Relaxed structures: In8P5As3

In In8P5As3, one P atom in 15 (site 5 of 5) was replaced by Si or S. All runs used one cell of 48 atoms, in which the atoms and the lattice relaxed.

In8P5As3 (P3m1), relaxed in HSE06:
{"group": "P3m1", "cell": {"a": 4.22, "c": 27.708}, "sites": [["As", "1b", "1/3", "2/3", 0.3425], ["As", "1b", "1/3", "2/3", 0.5942], ["As", "1c", "2/3", "1/3", 0.9684], ["In", "1b", "1/3", "2/3", 0.0022], ["In", "1b", "1/3", "2/3", 0.247], ["In", "1b", "1/3", "2/3", 0.4987], ["In", "1b", "1/3", "2/3", 0.7504], ["In", "1c", "2/3", "1/3", 0.1246], ["In", "1c", "2/3", "1/3", 0.3764], ["In", "1c", "2/3", "1/3", 0.6281], ["In", "1c", "2/3", "1/3", 0.8729], ["P", "1b", "1/3", "2/3", 0.0947], ["P", "1b", "1/3", "2/3", 0.8431], ["P", "1c", "2/3", "1/3", 0.2173], ["P", "1c", "2/3", "1/3", 0.4689], ["P", "1c", "2/3", "1/3", 0.7205]]}

Si substituting for P (site 5 of 5) in In8P5As3 (P3m1), 1 in 15, relaxed in r2SCAN:
{"group": "P31m", "cell": {"a": 7.311, "c": 27.812}, "sites": [["As", "1a", 0, 0, 0.4062], ["As", "1a", 0, 0, 0.6576], ["As", "2b", "1/3", "2/3", 0.407], ["As", "2b", "1/3", "2/3", 0.6577], ["As", "3c", 0, 0.6637, 0.0313], ["In", "1a", 0, 0, 0.2486], ["In", "1a", 0, 0, 0.5011], ["In", "1a", 0, 0, 0.7529], ["In", "1a", 0, 0, 0.9986], ["In", "2b", "1/3", "2/3", 0.2489], ["In", "2b", "1/3", "2/3", 0.5018], ["In", "2b", "1/3", "2/3", 0.7531], ["In", "2b", "1/3", "2/3", 0.9966], ["In", "3c", 0, 0.6653, 0.3716], ["In", "3c", 0, 0.6667, 0.6238], ["In", "3c", 0, 0.667, 0.1276], ["In", "3c", 0, 0.6678, 0.8752], ["P", "1a", 0, 0, 0.9056], ["P", "2b", "1/3", "2/3", 0.1565], ["P", "2b", "1/3", "2/3", 0.9042], ["P", "3c", 0, 0.6659, 0.2804], ["P", "3c", 0, 0.667, 0.7825], ["P", "3c", 0, 0.667, 0.5316], ["Si", "1a", 0, 0, 0.1563]]}

Si substituting for P (site 5 of 5) in In8P5As3 (P3m1), 1 in 15, relaxed in PBEsol:
{"group": "P31m", "cell": {"a": 7.276, "c": 27.681}, "sites": [["As", "1a", 0, 0, 0.406], ["As", "1a", 0, 0, 0.6577], ["As", "2b", "1/3", "2/3", 0.407], ["As", "2b", "1/3", "2/3", 0.6578], ["As", "3c", 0, 0.6634, 0.0316], ["In", "1a", 0, 0, 0.2485], ["In", "1a", 0, 0, 0.5011], ["In", "1a", 0, 0, 0.753], ["In", "1a", 0, 0, 0.9988], ["In", "2b", "1/3", "2/3", 0.2488], ["In", "2b", "1/3", "2/3", 0.5019], ["In", "2b", "1/3", "2/3", 0.7533], ["In", "2b", "1/3", "2/3", 0.9964], ["In", "3c", 0, 0.6651, 0.3714], ["In", "3c", 0, 0.6665, 0.1278], ["In", "3c", 0, 0.6667, 0.6237], ["In", "3c", 0, 0.668, 0.8752], ["P", "1a", 0, 0, 0.9058], ["P", "2b", "1/3", "2/3", 0.1564], ["P", "2b", "1/3", "2/3", 0.9041], ["P", "3c", 0, 0.6661, 0.2801], ["P", "3c", 0, 0.6671, 0.7826], ["P", "3c", 0, 0.6671, 0.5316], ["Si", "1a", 0, 0, 0.1561]]}

Si substituting for P (site 5 of 5) in In8P5As3 (P3m1), 1 in 15, relaxed in HSE06:
{"group": "P31m", "cell": {"a": 7.305, "c": 27.827}, "sites": [["As", "1a", 0, 0, 0.4062], ["As", "1a", 0, 0, 0.6575], ["As", "2b", "1/3", "2/3", 0.4071], ["As", "2b", "1/3", "2/3", 0.6576], ["As", "3c", 0, 0.6637, 0.0313], ["In", "1a", 0, 0, 0.2495], ["In", "1a", 0, 0, 0.5012], ["In", "1a", 0, 0, 0.7525], ["In", "1a", 0, 0, 0.9979], ["In", "2b", "1/3", "2/3", 0.2498], ["In", "2b", "1/3", "2/3", 0.5019], ["In", "2b", "1/3", "2/3", 0.7527], ["In", "2b", "1/3", "2/3", 0.9959], ["In", "3c", 0, 0.6652, 0.3723], ["In", "3c", 0, 0.6663, 0.1268], ["In", "3c", 0, 0.6667, 0.6236], ["In", "3c", 0, 0.6677, 0.8746], ["P", "1a", 0, 0, 0.9053], ["P", "2b", "1/3", "2/3", 0.1571], ["P", "2b", "1/3", "2/3", 0.904], ["P", "3c", 0, 0.6657, 0.2807], ["P", "3c", 0, 0.667, 0.7824], ["P", "3c", 0, 0.667, 0.5316], ["Si", "1a", 0, 0, 0.1574]]}

S substituting for P (site 5 of 5) in In8P5As3 (P3m1), 1 in 15, relaxed in r2SCAN:
{"group": "P31m", "cell": {"a": 7.349, "c": 27.629}, "sites": [["As", "1a", 0, 0, 0.4057], ["As", "1a", 0, 0, 0.6575], ["As", "2b", "1/3", "2/3", 0.4054], ["As", "2b", "1/3", "2/3", 0.6575], ["As", "3c", 0, 0.6677, 0.0311], ["In", "1a", 0, 0, 0.2526], ["In", "1a", 0, 0, 0.502], ["In", "1a", 0, 0, 0.7535], ["In", "1a", 0, 0, 0.9969], ["In", "2b", "1/3", "2/3", 0.2506], ["In", "2b", "1/3", "2/3", 0.5017], ["In", "2b", "1/3", "2/3", 0.7535], ["In", "2b", "1/3", "2/3", 0.9972], ["In", "3c", 0, 0.6561, 0.126], ["In", "3c", 0, 0.6664, 0.8754], ["In", "3c", 0, 0.6666, 0.6242], ["In", "3c", 0, 0.6671, 0.3724], ["P", "1a", 0, 0, 0.9046], ["P", "2b", "1/3", "2/3", 0.1576], ["P", "2b", "1/3", "2/3", 0.9049], ["P", "3c", 0, 0.6665, 0.5309], ["P", "3c", 0, 0.6666, 0.2788], ["P", "3c", 0, 0.6666, 0.7825], ["S", "1a", 0, 0, 0.1567]]}

S substituting for P (site 5 of 5) in In8P5As3 (P3m1), 1 in 15, relaxed in PBEsol:
{"group": "P31m", "cell": {"a": 7.323, "c": 27.455}, "sites": [["As", "1a", 0, 0, 0.4058], ["As", "1a", 0, 0, 0.6574], ["As", "2b", "1/3", "2/3", 0.4053], ["As", "2b", "1/3", "2/3", 0.6574], ["As", "3c", 0, 0.668, 0.0309], ["In", "1a", 0, 0, 0.2529], ["In", "1a", 0, 0, 0.5023], ["In", "1a", 0, 0, 0.7536], ["In", "1a", 0, 0, 0.9966], ["In", "2b", "1/3", "2/3", 0.2511], ["In", "2b", "1/3", "2/3", 0.5019], ["In", "2b", "1/3", "2/3", 0.7535], ["In", "2b", "1/3", "2/3", 0.9973], ["In", "3c", 0, 0.6568, 0.1261], ["In", "3c", 0, 0.6662, 0.8754], ["In", "3c", 0, 0.6666, 0.624], ["In", "3c", 0, 0.6673, 0.3726], ["P", "1a", 0, 0, 0.9042], ["P", "2b", "1/3", "2/3", 0.1578], ["P", "2b", "1/3", "2/3", 0.9048], ["P", "3c", 0, 0.6664, 0.2788], ["P", "3c", 0, 0.6665, 0.5307], ["P", "3c", 0, 0.6666, 0.7824], ["S", "1a", 0, 0, 0.1567]]}

S substituting for P (site 5 of 5) in In8P5As3 (P3m1), 1 in 15, relaxed in HSE06:
{"group": "P31m", "cell": {"a": 7.34, "c": 27.657}, "sites": [["As", "1a", 0, 0, 0.4058], ["As", "1a", 0, 0, 0.6572], ["As", "2b", "1/3", "2/3", 0.4056], ["As", "2b", "1/3", "2/3", 0.6572], ["As", "3c", 0, 0.6678, 0.0311], ["In", "1a", 0, 0, 0.253], ["In", "1a", 0, 0, 0.5021], ["In", "1a", 0, 0, 0.753], ["In", "1a", 0, 0, 0.9966], ["In", "2b", "1/3", "2/3", 0.2507], ["In", "2b", "1/3", "2/3", 0.5018], ["In", "2b", "1/3", "2/3", 0.753], ["In", "2b", "1/3", "2/3", 0.9971], ["In", "3c", 0, 0.6572, 0.1262], ["In", "3c", 0, 0.6663, 0.8751], ["In", "3c", 0, 0.6666, 0.6238], ["In", "3c", 0, 0.667, 0.3726], ["P", "1a", 0, 0, 0.9045], ["P", "2b", "1/3", "2/3", 0.1579], ["P", "2b", "1/3", "2/3", 0.9049], ["P", "3c", 0, 0.6662, 0.2792], ["P", "3c", 0, 0.6666, 0.5309], ["P", "3c", 0, 0.6666, 0.7824], ["S", "1a", 0, 0, 0.1574]]}
